VPt2Si3 (Pmc21)

The starting structure is that of MoPt2Si3 (Pmc21), with Mo replaced by V.

Method
VASP relaxed the atoms and the lattice in PBE, with PBE PAW potentials (Si, V_pv, Pt), a 520 eV cutoff, Gaussian smearing of 0.1 eV and 8×3×5 k-points along the computed cell's own vectors. The spins are collinear and spin–orbit coupling is left out, so no moment has an orbital part. An atom's moment is the part within a sphere round it, so the atoms' moments needn't add up to the cell's.

Computing times, on virtual CPUs of a shared Intel Xeon server
Method | k-points | Work | Runs | Total CPU time
PBE (VASP) | 8×3×5 | 1 cell of 12 atoms, relaxed | 7 | 3.4 h
A total includes any relaxation, mostly from another method's geometry, and further runs for band edges, spin states, other properties or references, whose cells and meshes can differ.

The PBE formation energy is against the pure elements, each relaxed by the same method, and has no fitted corrections. In a test on known compounds, such values lay typically 0.05 eV per atom from measured enthalpies, and over 0.18 in one case of ten. It doesn't show whether the crystal is stable against other compounds.

Structure
The crystal is orthorhombic, Pmc21 (No. 26), with a = 3.493 Å, b = 9.154 Å, c = 5.458 Å. These and the sites are of the conventional cell, and the computed one has 12 atoms.

Element | Site | Position | Spin moment in PBE (μB)
Si | 2b | 1/2, 0.4471, 0.1827 | 0.00
Si | 2b | 1/2, 0.2271, 0.6783 | 0.00
Si | 2a | 0, 0.1308, 0.3449 | 0.00
V | 2a | 0, 0.3950, 0.4989 | 0.00
Pt | 2a | 0, 0.7066, 0.4989 | 0.00
Pt | 2b | 1/2, 0.0331, 0.9976 | 0.00

Results
Property | Method and value
Net spin moment of the 12-atom cell | PBE gives 0.00 μB
Formation energy | PBE gives −0.617 eV/atom
Volume | PBE gives 14.54 Å³ per atom

In PBE the state given has no atom with a moment of 0.1 μB or more, and no gap or one of under 0.1 eV. Its spins started with sizes of 2.5 μB on V. The crystal was first relaxed from a start with parallel spins, and two other patterns of signs were then tried at that geometry. Both ended with much the same moments as the first. An order that wasn't tried may lie lower. The relaxation kept the symmetry of the atoms and their starting spins. Any distortions of under 0.02 Å were then averaged out.